Computed properties of CdHg6SeTeS5 (Cm)

This crystal was derived from CdHg6SeTe6 (Imm2; itself made from HgTe by substitution) by replacing 83.3% of the Te by S in an ordered pattern.

Method
We optimised the atoms and lattice with plane-wave r2SCAN in our DFT code, keeping the symmetry. For comparison we relaxed it with PBEsol (our DFT code).

Computing times, on virtual CPUs of a shared AMD EPYC server
Method | k-points | One run
r2SCAN (our DFT code) | 6×6×6 | 3.4 min on 4 CPUs
PBEsol (our DFT code) | 6×6×6 | 5.2 min on 2 CPUs
r2SCAN-L (VASP) | 6×6×6 | not given
r2SCAN+D3(BJ)-ATM+SOC (our DFT code) | 6×6×6 | 3.9 min on 8 CPUs
CAM-B3LYP (our DFT code) | 4×4×4 | 3.3 min on 8 CPUs
HSE06 (our DFT code) | 4×4×4 | 2.6 min on 6 CPUs
One run is the wall time to compute the 14-atom cell from scratch, at fixed geometry with those k-points, plus any analysis of its bands, orbitals and charges, which differs between methods. Semilocal runs correct the energies, forces and stresses of CAM-B3LYP (our DFT code) and HSE06 (our DFT code) for a coarse k-mesh, and a single run's time leaves them out.

The formation energy's elemental references include the S8 molecule.

Structure
The crystal is monoclinic (Cm). Its primitive cell in POSCAR format:
CdHg6SeTeS5
1.0
-4.2784 0 0
0 -0.0038 -6.0359
2.1392 -14.9733 -3.0274
Se Cd S Te Hg
1 1 5 1 6
Direct
0.9996 0.7487 0.9993
0.503 0.487 0.0061
0.86 0.8902 0.7199
0.4323 0.3189 0.8647
0.5731 0.1789 0.1463
0.1396 0.6121 0.2793
0.7093 0.0379 0.4185
0.2866 0.4646 0.5732
0.3648 0.6459 0.7295
0.9269 0.0871 0.8538
0.0707 0.9427 0.1413
0.642 0.3738 0.284
0.2084 0.7957 0.4168
0.7837 0.1665 0.5675

Properties
Method | Formation energy (eV/atom) | Volume per atom (Å³) | Bulk modulus (GPa) | Shear modulus (GPa)
r2SCAN | −0.294 | 27.62 | 53 | 14
PBEsol | −0.239 | 26.88 | 55 | 15

It has no band gap in r2SCAN. It has none in HSE06 either. CAM-B3LYP typically makes a semiconductor's gap 2.5 eV too wide. The hybrid CAM-B3LYP in our DFT code disagrees on the band gap, giving 2.23 eV.

Stability
At 0 K, PBEsol finds no imaginary vibration at the zone centre, though the machine-learned potential PET-OMat-S+D3(BJ) finds a vibration that is very soft or unstable. Its r2SCAN energy of mixing from CdHg6SeTe6 and CdHg6SeS6 in the Imm2 structure is +7 meV/atom.